Relaxed structures: Cd3Hg2Se5

Biaxial strain was applied to Cd3Hg2Se5 in the (10-10) plane. Positive strain is tensile. Indices refer to the conventional cell of the ordered crystal (R3m). On the cubic axes of the simpler crystal in which Cd and Hg aren't told apart, (10-10) is of the type {211}. The atoms and the rest of the lattice relaxed, so that the only stress is the imposed one.

Cd3Hg2Se5 (R3m), relaxed in vdW-DF3-opt2 (Quantum ESPRESSO):
{"group": "R3m", "cell": {"a": 4.369, "c": 53.321}, "sites": [["Cd", "3a", 0, 0, 0.4004], ["Cd", "3a", 0, 0, 0.6002], ["Cd", "3a", 0, 0, 0.7999], ["Hg", "3a", 0, 0, 0], ["Hg", "3a", 0, 0, 0.1998], ["Se", "3a", 0, 0, 0.1494], ["Se", "3a", 0, 0, 0.3504], ["Se", "3a", 0, 0, 0.5502], ["Se", "3a", 0, 0, 0.7499], ["Se", "3a", 0, 0, 0.9496]]}

Cd3Hg2Se5 (R3m), relaxed in PBEsol+D3(BJ) (SIESTA):
{"group": "R3m", "cell": {"a": 4.316, "c": 52.643}, "sites": [["Cd", "3a", 0, 0, 0.4005], ["Cd", "3a", 0, 0, 0.6002], ["Cd", "3a", 0, 0, 0.7999], ["Hg", "3a", 0, 0, 0.0001], ["Hg", "3a", 0, 0, 0.1998], ["Se", "3a", 0, 0, 0.1493], ["Se", "3a", 0, 0, 0.3505], ["Se", "3a", 0, 0, 0.5502], ["Se", "3a", 0, 0, 0.7499], ["Se", "3a", 0, 0, 0.9496]]}

Cd3Hg2Se5 (R3m), -1% biaxial strain in the (10-10) plane, relaxed in r2SCAN (our DFT code):
{"group": "Cm", "cell": {"a": 7.629, "b": 4.312, "c": 17.764, "beta": 98.85}, "sites": [["Cd", "2a", 0.0988, 0.5, 0.7985], ["Cd", "2a", 0.1991, 0, 0.5996], ["Cd", "2a", 0.399, 0, 0.1989], ["Hg", "2a", 0.2985, 0.5, 0.4], ["Hg", "2a", 0.4984, 0.5, 0.9995], ["Se", "2a", 0.0518, 0, 0.1515], ["Se", "2a", 0.1506, 0.5, 0.9494], ["Se", "2a", 0.2514, 0, 0.7507], ["Se", "2a", 0.3518, 0.5, 0.5521], ["Se", "2a", 0.4507, 0, 0.3498]]}

Cd3Hg2Se5 (R3m), -1% biaxial strain in the (10-10) plane, relaxed in PBEsol (our DFT code):
{"group": "Cm", "cell": {"a": 7.568, "b": 4.277, "c": 17.611, "beta": 98.85}, "sites": [["Cd", "2a", 0.0987, 0.5, 0.7985], ["Cd", "2a", 0.199, 0, 0.5997], ["Cd", "2a", 0.3988, 0, 0.1989], ["Hg", "2a", 0.2986, 0.5, 0.3999], ["Hg", "2a", 0.4985, 0.5, 0.9994], ["Se", "2a", 0.0516, 0, 0.1514], ["Se", "2a", 0.1508, 0.5, 0.9494], ["Se", "2a", 0.2514, 0, 0.7508], ["Se", "2a", 0.3517, 0.5, 0.552], ["Se", "2a", 0.4509, 0, 0.3499]]}

Cd3Hg2Se5 (R3m), -1% biaxial strain in the (10-10) plane, relaxed in PBEsol+D3(BJ) (SIESTA):
{"group": "Cm", "cell": {"a": 7.571, "b": 4.273, "c": 17.586, "beta": 98.97}, "sites": [["Cd", "2a", 0.0986, 0.5, 0.7979], ["Cd", "2a", 0.1988, 0, 0.5999], ["Cd", "2a", 0.399, 0, 0.1988], ["Hg", "2a", 0.2985, 0.5, 0.4001], ["Hg", "2a", 0.4981, 0.5, 0.9992], ["Se", "2a", 0.052, 0, 0.1517], ["Se", "2a", 0.1506, 0.5, 0.949], ["Se", "2a", 0.2516, 0, 0.7508], ["Se", "2a", 0.3518, 0.5, 0.5526], ["Se", "2a", 0.4509, 0, 0.3499]]}

Cd3Hg2Se5 (R3m), -0.5% biaxial strain in the (10-10) plane, relaxed in r2SCAN (our DFT code):
{"group": "Cm", "cell": {"a": 7.586, "b": 4.334, "c": 17.836, "beta": 98.46}, "sites": [["Cd", "2a", 0.0992, 0.5, 0.7988], ["Cd", "2a", 0.1995, 0, 0.5998], ["Cd", "2a", 0.3994, 0, 0.1991], ["Hg", "2a", 0.2994, 0.5, 0.4003], ["Hg", "2a", 0.4992, 0.5, 0.9998], ["Se", "2a", 0.051, 0, 0.1513], ["Se", "2a", 0.1501, 0.5, 0.9491], ["Se", "2a", 0.2507, 0, 0.7504], ["Se", "2a", 0.3511, 0.5, 0.5518], ["Se", "2a", 0.4503, 0, 0.3496]]}

Cd3Hg2Se5 (R3m), -0.5% biaxial strain in the (10-10) plane, relaxed in PBEsol (our DFT code):
{"group": "Cm", "cell": {"a": 7.526, "b": 4.299, "c": 17.683, "beta": 98.46}, "sites": [["Cd", "2a", 0.0992, 0.5, 0.7988], ["Cd", "2a", 0.1995, 0, 0.5999], ["Cd", "2a", 0.3993, 0, 0.1992], ["Hg", "2a", 0.2994, 0.5, 0.4002], ["Hg", "2a", 0.4992, 0.5, 0.9996], ["Se", "2a", 0.0509, 0, 0.1511], ["Se", "2a", 0.1502, 0.5, 0.9492], ["Se", "2a", 0.2507, 0, 0.7505], ["Se", "2a", 0.3511, 0.5, 0.5517], ["Se", "2a", 0.4504, 0, 0.3497]]}

Cd3Hg2Se5 (R3m), -0.5% biaxial strain in the (10-10) plane, relaxed in PBEsol+D3(BJ) (SIESTA):
{"group": "Cm", "cell": {"a": 7.525, "b": 4.295, "c": 17.655, "beta": 98.53}, "sites": [["Cd", "2a", 0.0991, 0.5, 0.7982], ["Cd", "2a", 0.1994, 0, 0.6001], ["Cd", "2a", 0.3996, 0, 0.1991], ["Hg", "2a", 0.2992, 0.5, 0.4004], ["Hg", "2a", 0.4988, 0.5, 0.9995], ["Se", "2a", 0.0514, 0, 0.1514], ["Se", "2a", 0.1499, 0.5, 0.9488], ["Se", "2a", 0.251, 0, 0.7506], ["Se", "2a", 0.3512, 0.5, 0.5523], ["Se", "2a", 0.4503, 0, 0.3496]]}

Cd3Hg2Se5 (R3m), +0.5% biaxial strain in the (10-10) plane, relaxed in r2SCAN (our DFT code):
{"group": "Cm", "cell": {"a": 7.502, "b": 4.377, "c": 17.98, "beta": 97.68}, "sites": [["Cd", "2a", 0.1001, 0.5, 0.7992], ["Cd", "2a", 0.2005, 0, 0.6002], ["Cd", "2a", 0.4002, 0, 0.1996], ["Hg", "2a", 0.0008, 0, 0.0003], ["Hg", "2a", 0.301, 0.5, 0.4008], ["Se", "2a", 0.0497, 0, 0.1508], ["Se", "2a", 0.1491, 0.5, 0.9487], ["Se", "2a", 0.2494, 0, 0.7499], ["Se", "2a", 0.3499, 0.5, 0.5513], ["Se", "2a", 0.4493, 0, 0.3492]]}

Cd3Hg2Se5 (R3m), +0.5% biaxial strain in the (10-10) plane, relaxed in PBEsol (our DFT code):
{"group": "Cm", "cell": {"a": 7.441, "b": 4.342, "c": 17.826, "beta": 97.68}, "sites": [["Cd", "2a", 0.1001, 0.5, 0.7993], ["Cd", "2a", 0.2006, 0, 0.6003], ["Cd", "2a", 0.4003, 0, 0.1996], ["Hg", "2a", 0.0007, 0, 0.0002], ["Hg", "2a", 0.3009, 0.5, 0.4007], ["Se", "2a", 0.0497, 0, 0.1506], ["Se", "2a", 0.1491, 0.5, 0.9488], ["Se", "2a", 0.2494, 0, 0.75], ["Se", "2a", 0.3499, 0.5, 0.5512], ["Se", "2a", 0.4493, 0, 0.3493]]}

Cd3Hg2Se5 (R3m), +0.5% biaxial strain in the (10-10) plane, relaxed in PBEsol+D3(BJ) (SIESTA):
{"group": "Cm", "cell": {"a": 7.428, "b": 4.338, "c": 17.793, "beta": 97.64}, "sites": [["Cd", "2a", 0.0998, 0.5, 0.7987], ["Cd", "2a", 0.2006, 0, 0.6007], ["Cd", "2a", 0.4003, 0, 0.1997], ["Hg", "2a", 0.001, 0, 0], ["Hg", "2a", 0.3012, 0.5, 0.401], ["Se", "2a", 0.0496, 0, 0.1508], ["Se", "2a", 0.1491, 0.5, 0.9482], ["Se", "2a", 0.2492, 0, 0.75], ["Se", "2a", 0.3499, 0.5, 0.5517], ["Se", "2a", 0.4493, 0, 0.3492]]}

Cd3Hg2Se5 (R3m), +1% biaxial strain in the (10-10) plane, relaxed in r2SCAN (our DFT code):
{"group": "Cm", "cell": {"a": 7.46, "b": 4.399, "c": 18.053, "beta": 97.28}, "sites": [["Cd", "2a", 0.1006, 0.5, 0.7995], ["Cd", "2a", 0.201, 0, 0.6004], ["Cd", "2a", 0.4007, 0, 0.1998], ["Hg", "2a", 0.0015, 0, 0.0006], ["Hg", "2a", 0.3017, 0.5, 0.4011], ["Se", "2a", 0.0491, 0, 0.1505], ["Se", "2a", 0.1486, 0.5, 0.9485], ["Se", "2a", 0.2488, 0, 0.7497], ["Se", "2a", 0.3494, 0.5, 0.5511], ["Se", "2a", 0.4488, 0, 0.349]]}

Cd3Hg2Se5 (R3m), +1% biaxial strain in the (10-10) plane, relaxed in PBEsol (our DFT code):
{"group": "Cm", "cell": {"a": 7.4, "b": 4.364, "c": 17.897, "beta": 97.29}, "sites": [["Cd", "2a", 0.1006, 0.5, 0.7995], ["Cd", "2a", 0.2012, 0, 0.6005], ["Cd", "2a", 0.4008, 0, 0.1998], ["Hg", "2a", 0.0013, 0, 0.0004], ["Hg", "2a", 0.3015, 0.5, 0.401], ["Se", "2a", 0.0491, 0, 0.1504], ["Se", "2a", 0.1485, 0.5, 0.9486], ["Se", "2a", 0.2488, 0, 0.7498], ["Se", "2a", 0.3495, 0.5, 0.5509], ["Se", "2a", 0.4488, 0, 0.3491]]}

Cd3Hg2Se5 (R3m), +1% biaxial strain in the (10-10) plane, relaxed in vdW-DF3-opt2 (Quantum ESPRESSO):
{"group": "Cm", "cell": {"a": 7.481, "b": 4.413, "c": 18.095, "beta": 97.24}, "sites": [["Cd", "2a", 0.1004, 0.5, 0.7993], ["Cd", "2a", 0.2011, 0, 0.6006], ["Cd", "2a", 0.4006, 0, 0.1998], ["Hg", "2a", 0.0015, 0, 0.0005], ["Hg", "2a", 0.3018, 0.5, 0.4011], ["Se", "2a", 0.0491, 0, 0.1506], ["Se", "2a", 0.1485, 0.5, 0.9482], ["Se", "2a", 0.2487, 0, 0.7498], ["Se", "2a", 0.3495, 0.5, 0.5513], ["Se", "2a", 0.4488, 0, 0.3488]]}

Cd3Hg2Se5 (R3m), +1% biaxial strain in the (10-10) plane, relaxed in PBEsol+D3(BJ) (SIESTA):
{"group": "Cm", "cell": {"a": 7.381, "b": 4.359, "c": 17.863, "beta": 97.18}, "sites": [["Cd", "2a", 0.1002, 0.5, 0.799], ["Cd", "2a", 0.2015, 0, 0.6009], ["Cd", "2a", 0.401, 0, 0.1999], ["Hg", "2a", 0.0013, 0, 0.0003], ["Hg", "2a", 0.302, 0.5, 0.4012], ["Se", "2a", 0.0491, 0, 0.1505], ["Se", "2a", 0.1482, 0.5, 0.948], ["Se", "2a", 0.2484, 0, 0.7497], ["Se", "2a", 0.3496, 0.5, 0.5514], ["Se", "2a", 0.4488, 0, 0.349]]}

Cd3Hg2Se5 (R3m), +1% biaxial strain in the (10-10) plane, other dimensions held, relaxed in r2SCAN (our DFT code):
{"group": "Cm", "cell": {"a": 7.544, "b": 4.399, "c": 18.083, "beta": 97.99}, "sites": [["Cd", "2a", 0.0995, 0.5, 0.8005], ["Cd", "2a", 0.2993, 0.5, 0.3998], ["Cd", "2a", 0.3996, 0, 0.2008], ["Hg", "2a", 0.1989, 0, 0.5992], ["Hg", "2a", 0.4991, 0.5, 0.9997], ["Se", "2a", 0.0509, 0.5, 0.6508], ["Se", "2a", 0.1503, 0, 0.4487], ["Se", "2a", 0.2507, 0.5, 0.2501], ["Se", "2a", 0.3511, 0, 0.0513], ["Se", "2a", 0.4505, 0.5, 0.8492]]}

Cd3Hg2Se5 (R3m), +1% biaxial strain in the (10-10) plane, other dimensions held, relaxed in PBEsol (our DFT code):
{"group": "Cm", "cell": {"a": 7.483, "b": 4.364, "c": 17.928, "beta": 98.0}, "sites": [["Cd", "2a", 0.0995, 0.5, 0.8004], ["Cd", "2a", 0.2992, 0.5, 0.3997], ["Cd", "2a", 0.3996, 0, 0.2007], ["Hg", "2a", 0.199, 0, 0.5993], ["Hg", "2a", 0.4992, 0.5, 0.9999], ["Se", "2a", 0.051, 0.5, 0.6507], ["Se", "2a", 0.1502, 0, 0.4488], ["Se", "2a", 0.2507, 0.5, 0.25], ["Se", "2a", 0.3511, 0, 0.0512], ["Se", "2a", 0.4505, 0.5, 0.8494]]}

Cd3Hg2Se5 (R3m), +1% biaxial strain in the (10-10) plane, other dimensions held, relaxed in PBEsol+D3(BJ) (SIESTA):
{"group": "Cm", "cell": {"a": 7.476, "b": 4.359, "c": 17.898, "beta": 98.0}, "sites": [["Cd", "2a", 0.0992, 0.5, 0.8003], ["Cd", "2a", 0.2995, 0.5, 0.3993], ["Cd", "2a", 0.3998, 0, 0.2013], ["Hg", "2a", 0.1986, 0, 0.5991], ["Hg", "2a", 0.4991, 0.5, 0.0001], ["Se", "2a", 0.0508, 0.5, 0.6507], ["Se", "2a", 0.1506, 0, 0.4483], ["Se", "2a", 0.2508, 0.5, 0.25], ["Se", "2a", 0.3513, 0, 0.0517], ["Se", "2a", 0.4503, 0.5, 0.8493]]}
